Magnetic moments of NbV2Co4B7 (Cmcm)

The starting structure is that of Nb3Co4B7 (Cmcm), with the Nb on one of its sites replaced by V.

Method
VASP relaxed the atoms and the lattice in PBE, with PBE PAW potentials (B, V_pv, Co, Nb_pv), a 520 eV cutoff, Gaussian smearing of 0.1 eV and 8×3×8 k-points along the computed cell's own vectors. The spins are collinear and spin–orbit coupling is left out, so no moment has an orbital part. An atom's moment is the part within a sphere round it, so the atoms' moments needn't add up to the cell's. In a test, a search of spin orders like the one below ended with antiparallel spins for three in four known antiferromagnets, and with parallel ones for seven in eight ferromagnets.

Computing times, on virtual CPUs of a shared server
Method | k-points | Work | Runs | Total CPU time
PBE (VASP) | 8×3×8 | 1 cell of 28 atoms, relaxed | 4 | 7.6 h
A total includes any relaxation, mostly from another method's geometry, and further runs for band edges, spin states, other properties or references, whose cells and meshes can differ.

The PBE formation energy is against the pure elements, each relaxed by the same method, and has no fitted corrections. In a test on known compounds, such values lay typically 0.05 eV per atom from measured enthalpies, and over 0.18 in one case of ten. It doesn't show whether the crystal is stable against other compounds.

Structure
The crystal is orthorhombic, Cmcm (No. 63), with a = 3.092 Å, b = 18.086 Å, c = 8.801 Å. These and the sites are of the conventional cell, and the computed one has 28 atoms.

Element | Site | Position | Spin moment in PBE (μB)
B | 4c | 0, 0.0445, 1/4 | 0.00
B | 8f | 0, 0.1084, 0.6445 | 0.00
B | 8f | 0, 0.7064, 0.1445 | 0.00
B | 8f | 0, 0.0148, 0.5911 | 0.00
V | 8f | 0, 0.5770, 0.0517 | 0.01
Co | 4c | 0, 0.4589, 1/4 | 0.02
Co | 4c | 0, 0.1520, 1/4 | 0.28
Co | 8f | 0, 0.1973, 0.5043 | 0.24
Nb | 4c | 0, 0.3013, 1/4 | 0.05

Results
Net spin moment of the 28-atom cell: PBE gives 1.73 μB
Formation energy: PBE gives −0.539 eV/atom
Volume: PBE gives 8.79 Å³ per atom

In PBE the state given has parallel spins, and no gap or one of under 0.1 eV. Its spins started with sizes of 2.5 μB on V and 2.5 μB on Co. The crystal was first relaxed from a start with parallel spins, and two other patterns of signs were then tried at that geometry. The first state is the one given. The nearest other had no atom with a moment of 0.1 μB or more, with a net moment of 0.00 μB for this cell, and lay 2 meV per atom of Co or V above it. So small a difference leaves the true order open. The relaxation kept the symmetry of the atoms and their starting spins. Any distortions of under 0.02 Å were then averaged out.